Relaxed structures: YAs

Films of YAs with (001) faces were cut to different thicknesses. Each has the bulk's composition, and bare surfaces. The in-plane lattice was held at the bulk's, and all atoms relaxed.

The (001) surface of YAs (Fm-3m), 5.8 Å film, relaxed in PBE (VASP):
4
Lattice="4.1199 0 0 0 4.1199 0 0 0 15.9132" pbc="T T F"
As 0 0 6.411
Y 2.06 2.06 6.631
Y 0 0 9.282
As 2.06 2.06 9.503

The (001) surface of YAs (Fm-3m), 5.8 Å film, relaxed in PBEsol (GPAW):
4
Lattice="4.063 0 0 0 4.063 0 0 0 15.9132" pbc="T T F"
As 0 0 6.435
Y 2.032 2.032 6.638
Y 0 0 9.275
As 2.032 2.032 9.478

The (001) surface of YAs (Fm-3m), 8.7 Å film, relaxed in PBE (VASP):
6
Lattice="4.1199 0 0 0 4.1199 0 0 0 18.8264" pbc="T T F"
As 0 0 6.441
Y 2.06 2.06 6.6
Y 0 0 9.413
As 2.06 2.06 9.413
Y 2.06 2.06 12.227
As 0 0 12.386

The (001) surface of YAs (Fm-3m), 8.7 Å film, relaxed in PBEsol (GPAW):
6
Lattice="4.063 0 0 0 4.063 0 0 0 18.8264" pbc="T T F"
As 0 0 6.483
Y 2.032 2.032 6.63
Y 0 0 9.413
As 2.032 2.032 9.413
Y 2.032 2.032 12.196
As 0 0 12.343

The (001) surface of YAs (Fm-3m), 11.7 Å film, relaxed in PBE (VASP):
8
Lattice="4.1199 0 0 0 4.1199 0 0 0 21.7395" pbc="T T F"
As 0 0 6.426
Y 2.06 2.06 6.612
Y 0 0 9.392
As 2.06 2.06 9.439
As 0 0 12.301
Y 2.06 2.06 12.348
Y 0 0 15.128
As 2.06 2.06 15.313

The (001) surface of YAs (Fm-3m), 11.7 Å film, relaxed in PBEsol (GPAW):
8
Lattice="4.063 0 0 0 4.063 0 0 0 21.7395" pbc="T T F"
As 0 0 6.485
Y 2.032 2.032 6.661
Y 0 0 9.415
As 2.032 2.032 9.456
As 0 0 12.284
Y 2.032 2.032 12.325
Y 0 0 15.079
As 2.032 2.032 15.255

The (001) surface of YAs (Fm-3m), 14.6 Å film, relaxed in PBE (VASP):
10
Lattice="4.1199 0 0 0 4.1199 0 0 0 24.6527" pbc="T T F"
As 0 0 6.427
Y 2.06 2.06 6.607
Y 0 0 9.404
As 2.06 2.06 9.426
As 0 0 12.326
Y 2.06 2.06 12.326
Y 0 0 15.249
As 2.06 2.06 15.227
Y 2.06 2.06 18.046
As 0 0 18.225

The (001) surface of YAs (Fm-3m), 14.6 Å film, relaxed in PBEsol (GPAW):
10
Lattice="4.063 0 0 0 4.063 0 0 0 24.6527" pbc="T T F"
As 0 0 6.507
Y 2.032 2.032 6.675
Y 0 0 9.446
As 2.032 2.032 9.463
As 0 0 12.326
Y 2.032 2.032 12.326
Y 0 0 15.207
As 2.032 2.032 15.19
Y 2.032 2.032 17.977
As 0 0 18.146
